Relaxed structures: V5Ir4Pt

Films of V5Ir4Pt were cut with (110) or (101) faces. Each has the bulk's composition, and bare surfaces. Indices refer to the conventional cell of the ordered crystal (P4/mmm). On the tetragonal axes of the simpler crystal in which Ir and Pt aren't told apart, (110) is of the type {110} and (101) is of the type {501}. The in-plane lattice was held at the bulk's, and all atoms relaxed.

V5Ir4Pt (P4/mmm), relaxed in PBEsol:
{"group": "P4/mmm", "cell": {"a": 2.709, "c": 18.424}, "sites": [["Ir", "2h", 0.5, 0.5, 0.0988], ["Ir", "2h", 0.5, 0.5, 0.2978], ["Pt", "1d", 0.5, 0.5, 0.5], ["V", "1a", 0, 0, 0], ["V", "2g", 0, 0, 0.1981], ["V", "2g", 0, 0, 0.3955]]}

The (110) surface of V5Ir4Pt (P4/mmm), 7.7 Å film, relaxed in r2SCAN:
40
Lattice="18.4535 0 0 0 3.8563 0 0 0 18.747" pbc="T T F"
Ir 1.867 0 6.531
Ir 5.529 0 6.544
Pt 9.227 0 6.532
Ir 12.925 0 6.544
Ir 16.586 0 6.531
V 0 1.928 6.552
V 3.619 1.928 6.603
V 7.141 1.928 6.555
V 11.313 1.928 6.555
V 14.834 1.928 6.603
V 0 0 8.377
V 3.662 0 8.428
V 7.343 0 8.392
V 11.111 0 8.392
V 14.791 0 8.428
Ir 1.805 1.928 8.419
Ir 5.526 1.928 8.435
Pt 9.227 1.928 8.387
Ir 12.927 1.928 8.435
Ir 16.649 1.928 8.419
Ir 1.805 0 10.328
Ir 5.526 0 10.312
Ir 12.927 0 10.312
Ir 16.649 0 10.328
V 3.662 1.928 10.319
V 14.791 1.928 10.319
Pt 9.227 0 10.36
V 0 1.928 10.37
V 7.343 1.928 10.355
V 11.111 1.928 10.355
V 3.619 0 12.144
V 14.834 0 12.144
V 0 0 12.195
V 7.141 0 12.192
V 11.313 0 12.192
Ir 1.867 1.928 12.216
Ir 5.529 1.928 12.203
Pt 9.227 1.928 12.215
Ir 12.925 1.928 12.203
Ir 16.586 1.928 12.216

The (110) surface of V5Ir4Pt (P4/mmm), 7.7 Å film, relaxed in PBEsol:
40
Lattice="18.4237 0 0 0 3.8314 0 0 0 18.747" pbc="T T F"
Ir 1.848 0 6.552
Ir 5.516 0 6.562
Pt 9.212 0 6.551
Ir 12.908 0 6.562
Ir 16.576 0 6.552
V 0 1.916 6.589
V 3.643 1.916 6.619
V 7.161 1.916 6.579
V 11.262 1.916 6.579
V 14.781 1.916 6.619
V 0 0 8.403
V 3.66 0 8.432
V 7.336 0 8.4
V 11.088 0 8.4
V 14.764 0 8.432
Ir 1.813 1.916 8.423
Ir 5.516 1.916 8.443
Pt 9.212 1.916 8.394
Ir 12.908 1.916 8.443
Ir 16.611 1.916 8.423
Ir 1.813 0 10.324
Ir 5.516 0 10.304
Ir 12.908 0 10.304
Ir 16.611 0 10.324
V 0 1.916 10.344
V 3.66 1.916 10.315
V 7.336 1.916 10.347
V 11.088 1.916 10.347
V 14.764 1.916 10.315
Pt 9.212 0 10.353
V 3.643 0 12.128
V 14.781 0 12.128
V 0 0 12.158
V 7.161 0 12.168
V 11.262 0 12.168
Ir 1.848 1.916 12.195
Ir 5.516 1.916 12.185
Pt 9.212 1.916 12.196
Ir 12.908 1.916 12.185
Ir 16.576 1.916 12.195

The (101) surface of V5Ir4Pt (P4/mmm), 10.7 Å film, relaxed in r2SCAN:
40
Lattice="18.6539 0 0 0 2.7268 0 0 0 23.1915" pbc="T T F"
Ir 1.704 1.363 6.589
V 10.837 0 6.733
V 14.668 0 7.233
Ir 5.401 1.363 7.182
Pt 8.796 1.363 7.544
V 3.39 0 7.813
V 18.508 0 7.757
Ir 12.602 1.363 7.931
Ir 16.408 1.363 8.487
V 6.701 0 8.857
V 10.496 0 9.078
Ir 1.602 1.363 9.271
V 14.341 0 9.547
Ir 4.57 1.363 9.78
V 18.072 0 10.088
Pt 8.461 1.363 10.287
Ir 12.233 1.363 10.619
V 2.749 0 11.146
Ir 16.024 1.363 11.243
V 6.309 0 11.347
V 10.372 0 11.845
Ir 0.656 1.363 11.948
V 13.931 0 12.045
Ir 4.447 1.363 12.573
Pt 8.219 1.363 12.905
V 17.262 0 13.104
Ir 12.11 1.363 13.412
V 2.339 0 13.645
Ir 15.078 1.363 13.921
V 6.184 0 14.113
V 9.979 0 14.334
Ir 0.272 1.363 14.705
Ir 4.078 1.363 15.26
V 13.29 0 15.379
V 16.826 0 15.434
Pt 7.884 1.363 15.648
V 2.013 0 15.958
Ir 11.279 1.363 16.01
V 5.843 0 16.459
Ir 14.976 1.363 16.602

The (101) surface of V5Ir4Pt (P4/mmm), 10.7 Å film, relaxed in PBEsol:
40
Lattice="18.6218 0 0 0 2.7092 0 0 0 23.1915" pbc="T T F"
V 10.795 0 6.704
Ir 1.643 1.355 6.676
V 14.622 0 7.241
Ir 5.346 1.355 7.205
Pt 8.776 1.355 7.557
V 18.438 0 7.828
V 3.345 0 7.895
Ir 12.544 1.355 7.933
Ir 16.353 1.355 8.531
V 6.708 0 8.818
V 10.454 0 9.084
Ir 1.529 1.355 9.325
V 14.239 0 9.539
Ir 4.625 1.355 9.798
V 17.981 0 10.276
Pt 8.433 1.355 10.285
Ir 12.162 1.355 10.609
V 2.82 0 11.137
Ir 15.866 1.355 11.202
V 6.34 0 11.397
V 10.311 0 11.794
Ir 0.786 1.355 11.99
V 13.831 0 12.054
Ir 4.489 1.355 12.583
V 17.292 0 12.915
Pt 8.218 1.355 12.907
Ir 12.026 1.355 13.393
V 2.413 0 13.652
Ir 15.122 1.355 13.866
V 6.197 0 14.107
V 9.944 0 14.374
Ir 0.299 1.355 14.66
V 13.306 0 15.296
Ir 4.107 1.355 15.259
V 16.836 0 15.364
Pt 7.875 1.355 15.634
V 2.029 0 15.95
Ir 11.306 1.355 15.986
V 5.857 0 16.487
Ir 15.008 1.355 16.515
